Relaxed structures: InGa3As4

In InGa3As4, every As atom was replaced by N, P or Sb. Each began in the structure of InGa3As4, and the atoms and the lattice relaxed within its symmetry.

InGa3As4 (P3m1), relaxed in r2SCAN (our DFT code):
{"group": "P3m1", "cell": {"a": 4.07, "c": 13.467}, "sites": [["As", "1b", "1/3", "2/3", 0.1834], ["As", "1b", "1/3", "2/3", 0.6975], ["As", "1c", "2/3", "1/3", 0.4247], ["As", "1c", "2/3", "1/3", 0.9404], ["Ga", "1b", "1/3", "2/3", 0.0002], ["Ga", "1c", "2/3", "1/3", 0.2429], ["Ga", "1c", "2/3", "1/3", 0.7572], ["In", "1b", "1/3", "2/3", 0.5015]]}

InGa3As4 (P3m1), relaxed in vdW-DF3-opt1 (Quantum ESPRESSO):
{"group": "P3m1", "cell": {"a": 4.077, "c": 13.508}, "sites": [["As", "1b", "1/3", "2/3", 0.1834], ["As", "1b", "1/3", "2/3", 0.6974], ["As", "1c", "2/3", "1/3", 0.4248], ["As", "1c", "2/3", "1/3", 0.9403], ["Ga", "1b", "1/3", "2/3", 0.0002], ["Ga", "1c", "2/3", "1/3", 0.2428], ["Ga", "1c", "2/3", "1/3", 0.757], ["In", "1b", "1/3", "2/3", 0.5021]]}

InGa3N4 (P3m1), relaxed in r2SCAN (our DFT code):
{"group": "P3m1", "cell": {"a": 3.267, "c": 10.718}, "sites": [["Ga", "1b", "1/3", "2/3", 0.0003], ["Ga", "1c", "2/3", "1/3", 0.2392], ["Ga", "1c", "2/3", "1/3", 0.761], ["In", "1b", "1/3", "2/3", 0.5006], ["N", "1b", "1/3", "2/3", 0.1819], ["N", "1b", "1/3", "2/3", 0.7036], ["N", "1c", "2/3", "1/3", 0.4186], ["N", "1c", "2/3", "1/3", 0.9427]]}

InGa3N4 (P3m1), relaxed in vdW-DF3-opt1 (Quantum ESPRESSO):
{"group": "P3m1", "cell": {"a": 3.27, "c": 10.746}, "sites": [["Ga", "1b", "1/3", "2/3", 0.0003], ["Ga", "1c", "2/3", "1/3", 0.2397], ["Ga", "1c", "2/3", "1/3", 0.7606], ["In", "1b", "1/3", "2/3", 0.5008], ["N", "1b", "1/3", "2/3", 0.1821], ["N", "1b", "1/3", "2/3", 0.7029], ["N", "1c", "2/3", "1/3", 0.4192], ["N", "1c", "2/3", "1/3", 0.9425]]}

InGa3P4 (P3m1), relaxed in r2SCAN (our DFT code):
{"group": "P3m1", "cell": {"a": 3.92, "c": 12.979}, "sites": [["Ga", "1b", "1/3", "2/3", 0.0003], ["Ga", "1c", "2/3", "1/3", 0.2424], ["Ga", "1c", "2/3", "1/3", 0.7577], ["In", "1b", "1/3", "2/3", 0.5018], ["P", "1b", "1/3", "2/3", 0.1831], ["P", "1b", "1/3", "2/3", 0.6983], ["P", "1c", "2/3", "1/3", 0.4238], ["P", "1c", "2/3", "1/3", 0.9406]]}

InGa3P4 (P3m1), relaxed in vdW-DF3-opt1 (Quantum ESPRESSO):
{"group": "P3m1", "cell": {"a": 3.916, "c": 12.975}, "sites": [["Ga", "1b", "1/3", "2/3", 0.0002], ["Ga", "1c", "2/3", "1/3", 0.2425], ["Ga", "1c", "2/3", "1/3", 0.7575], ["In", "1b", "1/3", "2/3", 0.502], ["P", "1b", "1/3", "2/3", 0.1831], ["P", "1b", "1/3", "2/3", 0.6981], ["P", "1c", "2/3", "1/3", 0.424], ["P", "1c", "2/3", "1/3", 0.9405]]}

InGa3Sb4 (P3m1), relaxed in r2SCAN (our DFT code):
{"group": "P3m1", "cell": {"a": 4.398, "c": 14.538}, "sites": [["Ga", "1b", "1/3", "2/3", 0.0001], ["Ga", "1c", "2/3", "1/3", 0.2434], ["Ga", "1c", "2/3", "1/3", 0.7562], ["In", "1b", "1/3", "2/3", 0.5019], ["Sb", "1b", "1/3", "2/3", 0.1838], ["Sb", "1b", "1/3", "2/3", 0.6966], ["Sb", "1c", "2/3", "1/3", 0.4262], ["Sb", "1c", "2/3", "1/3", 0.94]]}

InGa3Sb4 (P3m1), relaxed in vdW-DF3-opt1 (Quantum ESPRESSO):
{"group": "P3m1", "cell": {"a": 4.393, "c": 14.479}, "sites": [["Ga", "1b", "1/3", "2/3", 0.9992], ["Ga", "1c", "2/3", "1/3", 0.2425], ["Ga", "1c", "2/3", "1/3", 0.7564], ["In", "1b", "1/3", "2/3", 0.5027], ["Sb", "1b", "1/3", "2/3", 0.1835], ["Sb", "1b", "1/3", "2/3", 0.6972], ["Sb", "1c", "2/3", "1/3", 0.426], ["Sb", "1c", "2/3", "1/3", 0.9406]]}

InGa3P4 (P3m1), held on the lattice of InGa3As4, relaxed in r2SCAN (our DFT code):
{"group": "P3m1", "cell": {"a": 4.07, "c": 13.468}, "sites": [["Ga", "1b", "1/3", "2/3", 0.0006], ["Ga", "1c", "2/3", "1/3", 0.2433], ["Ga", "1c", "2/3", "1/3", 0.7576], ["In", "1b", "1/3", "2/3", 0.4999], ["P", "1b", "1/3", "2/3", 0.1835], ["P", "1b", "1/3", "2/3", 0.6976], ["P", "1c", "2/3", "1/3", 0.425], ["P", "1c", "2/3", "1/3", 0.9406]]}

InGa3P4 (P3m1), held on the lattice of InGa3As4, relaxed in PBEsol (our DFT code):
{"group": "P3m1", "cell": {"a": 4.063, "c": 13.442}, "sites": [["Ga", "1b", "1/3", "2/3", 0.0004], ["Ga", "1c", "2/3", "1/3", 0.2433], ["Ga", "1c", "2/3", "1/3", 0.7574], ["In", "1b", "1/3", "2/3", 0.5], ["P", "1b", "1/3", "2/3", 0.1836], ["P", "1b", "1/3", "2/3", 0.6975], ["P", "1c", "2/3", "1/3", 0.4253], ["P", "1c", "2/3", "1/3", 0.9405]]}

InGa3P4 (P3m1), held on the lattice of InGa3As4, relaxed in vdW-DF3-opt1 (Quantum ESPRESSO):
{"group": "P3m1", "cell": {"a": 4.077, "c": 13.508}, "sites": [["Ga", "1b", "1/3", "2/3", 0.0006], ["Ga", "1c", "2/3", "1/3", 0.2433], ["Ga", "1c", "2/3", "1/3", 0.7574], ["In", "1b", "1/3", "2/3", 0.5001], ["P", "1b", "1/3", "2/3", 0.1835], ["P", "1b", "1/3", "2/3", 0.6973], ["P", "1c", "2/3", "1/3", 0.4253], ["P", "1c", "2/3", "1/3", 0.9405]]}
